WRe3Se2Te6 (P3m1)

This crystal was built from WMo3Se2Te6 (P3m1; itself made from MoTe2 by substitution) by replacing Mo by Re.

rVV10: plane-wave DFT (our DFT code), gave the structure
r2SCAN: meta-GGA DFT (our DFT code), at the rVV10 geometry
LDA: plane-wave DFT (VASP), at the rVV10 geometry

Computing times, on virtual CPUs of a shared Intel Xeon (Granite Rapids) server
Method | k-points | One run
rVV10 (our DFT code) | 10×10×1 | 76 s on 8 CPUs
LDA (VASP) | 10×10×1 | not given
r2SCAN (our DFT code) | 10×10×1 | 5.1 min on 2 CPUs
One run is the wall time to compute the 12-atom cell from scratch, at fixed geometry with those k-points, plus any analysis of its bands, orbitals and charges, which differs between methods.

A machine-learned potential finds that this structure, once disturbed, distorts and gains at least 87 meV per atom. The density of states is a broadened average over interpolated bands, and can be 20% or more from the value at the Fermi level itself. The spins were started parallel, and another order may lie lower. The geometry comes from the rVV10 functional, which tends to make lattice constants too large, by up to about 3%.

The crystal is trigonal (P3m1). Its primitive cell in extended XYZ format, in Å:
12
Lattice="0 -1.8078 -3.1312 0 -1.8078 3.1312 -27.0754 0 0" pbc="T T T"
Se -25.446 0 0
Se -1.483 -1.808 -1.044
Re -23.948 -1.808 -1.044
Re -17.02 0 0
Re -10.113 -1.808 -1.044
Te -18.772 -1.808 -1.044
Te -22.186 0 0
Te -15.26 -1.808 -1.044
Te -4.909 -1.808 -1.044
Te -11.875 0 0
Te -8.366 0 0
W -3.074 0 0

Method | Formation energy (eV/atom) | Spin moment per atom (μB) | Volume per atom (Å³) | Density of states within 0.4 eV of E_F (states/eV per atom)
rVV10 | 0.143 | 0.14 | 25.54 | 0.63
r2SCAN | n/a | 0.24 | n/a | 0.39
LDA | n/a | 0.08 | n/a | 0.69

It has no band gap in rVV10, and the states at the Fermi level are mainly Re d.

In rVV10 it is unstable against its elements.